Computed properties of TiPt4S3Se7 (Cm)

The starting structure is that of PtSe2 (P-3m1), with 1/5 of the Pt replaced by Ti and 3/10 of the Se replaced by S in one ordered arrangement.

How was it computed?
r2SCAN+D3(BJ): meta-GGA DFT (VASP), gave the structure
rev-vdW-DF2: plane-wave DFT (VASP), relaxed for itself

Computing times, on virtual CPUs of a shared AMD EPYC server
Method | k-points | One run
r2SCAN+D3(BJ) (VASP) | 9×9×2 | 4.1 min on 16 CPUs
rev-vdW-DF2 (VASP) | 9×9×2 | 3.4 min on 12 CPUs
r2SCAN (VASP) | 9×9×2 | 6.6 min on 8 CPUs
MS-B86bl (VASP) | 9×9×2 | 7.5 min on 8 CPUs
One run is the wall time to compute the 15-atom cell from scratch, at fixed geometry with those k-points, plus any analysis of its bands, orbitals and charges, which differs between methods.

The formation energy's elemental references include the S8 molecule. The density of states is a broadened average over interpolated bands, and can be 20% or more from the value at the Fermi level itself.

Where are the atoms?
data_TiPt4S3Se7
_symmetry_space_group_name_H-M 'Cm'
_symmetry_Int_Tables_number 8
_cell_length_a 12.615
_cell_length_b 3.628
_cell_length_c 13.589
_cell_angle_alpha 90
_cell_angle_beta 95.42
_cell_angle_gamma 90
loop_
_atom_site_label
_atom_site_fract_x
_atom_site_fract_y
_atom_site_fract_z
S1 0.5885 0 0.6223
S2 0.4487 0 0.388
S3 0.6069 0 0.9736
Ti1 0.8247 0 0.3858
Se1 0.2308 0 0.7893
Se2 0.9605 0 0.8117
Se3 0.842 0 0.5807
Se4 0.1827 0 0.4188
Se5 0.0222 0 0.1843
Se6 0.7504 0 0.2118
Se7 0.3574 0 0.0251
Pt1 0.9875 0 0.998
Pt2 0.5958 0 0.7981
Pt3 0.211 0 0.6024
Pt4 0.3911 0 0.21

What does the calculation predict?
Property | Method and value
Formation energy (eV/atom) | r2SCAN+D3(BJ) gives −0.623, rev-vdW-DF2 gives −0.553
Density of states within 0.4 eV of E_F (states/eV per atom) | r2SCAN+D3(BJ) gives 0.14, rev-vdW-DF2 gives 0.22

The tight-binding model GFN1-xTB has no result, as it relaxes the crystal to another structure.